V4Co4Si3Ge (P-43m)

This crystal was built from VCoSi (F-43m; itself made from CoSi2 by substitution) by replacing 25% of the Si by Ge in an ordered pattern.

Method
We optimised the atoms and lattice with plane-wave PBEsol in VASP, keeping the symmetry. We then ran SCAN (VASP) on the result. For comparison we relaxed it with the machine-learned potential SevenNet-l3i5.

Computing times, on virtual CPUs of a shared Intel Xeon server
Method | k-points | One run
PBEsol (VASP) | 5×5×5 | 94 s on 1 CPU
SCAN (VASP) | 5×5×5 | 6.3 min on 1 CPU
SevenNet-l3i5 | n/a | 1.1 s on 1 CPU
One run is the wall time to compute the 12-atom cell from scratch, at fixed geometry with those k-points, plus any analysis of its bands, orbitals and charges, which differs between methods.

The properties listed below are for a state with no moment on Co.

Structure
The crystal is cubic (P-43m). Its primitive cell in JSON:
{"lattice_angstrom": [[0.0, -5.3828, 0.0], [-5.3828, 0.0, 0.0], [0.0, 0.0, -5.3828]], "species": ["Ge", "Si", "Si", "Si", "V", "V", "V", "V", "Co", "Co", "Co", "Co"], "fractional": [[0.25, 0.25, 0.25], [0.25, 0.75, 0.75], [0.75, 0.25, 0.75], [0.75, 0.75, 0.25], [0.75, 0.75, 0.75], [0.75, 0.25, 0.25], [0.25, 0.75, 0.25], [0.25, 0.25, 0.75], [0.9972, 0.9972, 0.9972], [0.9972, 0.5028, 0.5028], [0.5028, 0.9972, 0.5028], [0.5028, 0.5028, 0.9972]]}

Properties
Band gap (eV): PBEsol gives 0.54, SCAN gives 0.84
Formation energy (eV/atom): PBEsol gives −0.572, SevenNet-l3i5 gives −0.396
Volume per atom (Å³): PBEsol gives 13.00, SevenNet-l3i5 gives 13.62
Bulk modulus (GPa): PBEsol gives 206, SevenNet-l3i5 gives 209

In PBEsol the gap is indirect; the conduction edge is mainly V d.

Stability
At 0 K, PBEsol finds no imaginary vibration at the zone centre.